Relaxed structures: SnWO5

In SnWO5, every Sn atom was replaced by Ti or Zr. Each began in the structure of SnWO5, and the atoms and the lattice relaxed within its symmetry.

TiWO5 (I4mm), held on the lattice of SnWO5, relaxed in PBEsol (VASP):
{"group": "I4mm", "cell": {"a": 5.3, "c": 9.314}, "sites": [["O", "2a", 0, 0, 0.9964], ["O", "8c", 0.2463, 0.2463, 0.7504], ["Ti", "2a", 0, 0, 0.2023], ["W", "2a", 0, 0, 0.7997]]}
